Relaxed structures: TaTi2S2Se4

In TaTi2S2Se4, every Ta atom was replaced by V, Nb or Re. Each began in the structure of TaTi2S2Se4, and the atoms and the lattice relaxed within its symmetry.

VTi2S2Se4 (P3m1), spin-polarized, unstable to distortion according to a learned potential, relaxed in r2SCAN+D3(BJ) (VASP):
{"group": "P3m1", "cell": {"a": 3.383, "c": 19.15}, "sites": [["S", "1b", "1/3", "2/3", 0.0743], ["S", "1b", "1/3", "2/3", 0.9251], ["Se", "1a", 0, 0, 0.5954], ["Se", "1a", 0, 0, 0.7649], ["Se", "1b", "1/3", "2/3", 0.2595], ["Se", "1b", "1/3", "2/3", 0.4291], ["Ti", "1a", 0, 0, 0.344], ["Ti", "1b", "1/3", "2/3", 0.6802], ["V", "1a", 0, 0, 0.9998]]}

NbTi2S2Se4 (P3m1), unstable to distortion according to a learned potential, relaxed in r2SCAN+D3(BJ) (VASP):
{"group": "P3m1", "cell": {"a": 3.424, "c": 19.22}, "sites": [["Nb", "1a", 0, 0, 0.0007], ["S", "1b", "1/3", "2/3", 0.0796], ["S", "1b", "1/3", "2/3", 0.9213], ["Se", "1a", 0, 0, 0.5939], ["Se", "1a", 0, 0, 0.7615], ["Se", "1b", "1/3", "2/3", 0.262], ["Se", "1b", "1/3", "2/3", 0.4298], ["Ti", "1a", 0, 0, 0.3457], ["Ti", "1b", "1/3", "2/3", 0.6779]]}

NbTi2S2Se4 (P3m1), unstable to distortion according to a learned potential, relaxed in rev-vdW-DF2 (VASP):
{"group": "P3m1", "cell": {"a": 3.42, "c": 19.037}, "sites": [["Nb", "1a", 0, 0, 0.0017], ["S", "1b", "1/3", "2/3", 0.0819], ["S", "1b", "1/3", "2/3", 0.9208], ["Se", "1a", 0, 0, 0.5924], ["Se", "1a", 0, 0, 0.7635], ["Se", "1b", "1/3", "2/3", 0.2593], ["Se", "1b", "1/3", "2/3", 0.4303], ["Ti", "1a", 0, 0, 0.3443], ["Ti", "1b", "1/3", "2/3", 0.6783]]}

ReTi2S2Se4 (P3m1), unstable to distortion according to a learned potential, relaxed in rev-vdW-DF2 (VASP):
{"group": "P3m1", "cell": {"a": 3.389, "c": 19.154}, "sites": [["Re", "1a", 0, 0, 0.9984], ["S", "1b", "1/3", "2/3", 0.0729], ["S", "1b", "1/3", "2/3", 0.9234], ["Se", "1a", 0, 0, 0.5953], ["Se", "1a", 0, 0, 0.7664], ["Se", "1b", "1/3", "2/3", 0.2595], ["Se", "1b", "1/3", "2/3", 0.4307], ["Ti", "1a", 0, 0, 0.3454], ["Ti", "1b", "1/3", "2/3", 0.6803]]}

VTi2S2Se4 (P3m1), held on the lattice of TaTi2S2Se4, spin-polarized, relaxed in r2SCAN+D3(BJ) (VASP):
{"group": "P3m1", "cell": {"a": 3.416, "c": 19.385}, "sites": [["S", "1b", "1/3", "2/3", 0.0724], ["S", "1b", "1/3", "2/3", 0.9254], ["Se", "1a", 0, 0, 0.5967], ["Se", "1a", 0, 0, 0.7635], ["Se", "1b", "1/3", "2/3", 0.2616], ["Se", "1b", "1/3", "2/3", 0.4285], ["Ti", "1a", 0, 0, 0.3448], ["Ti", "1b", "1/3", "2/3", 0.6802], ["V", "1a", 0, 0, 0.999]]}

VTi2S2Se4 (P3m1), held on the lattice of TaTi2S2Se4, spin-polarized, relaxed in rev-vdW-DF2 (VASP):
{"group": "P3m1", "cell": {"a": 3.412, "c": 19.225}, "sites": [["S", "1b", "1/3", "2/3", 0.0742], ["S", "1b", "1/3", "2/3", 0.9261], ["Se", "1a", 0, 0, 0.5958], ["Se", "1a", 0, 0, 0.7658], ["Se", "1b", "1/3", "2/3", 0.2581], ["Se", "1b", "1/3", "2/3", 0.4282], ["Ti", "1a", 0, 0, 0.3428], ["Ti", "1b", "1/3", "2/3", 0.6809], ["V", "1a", 0, 0, 0.0004]]}
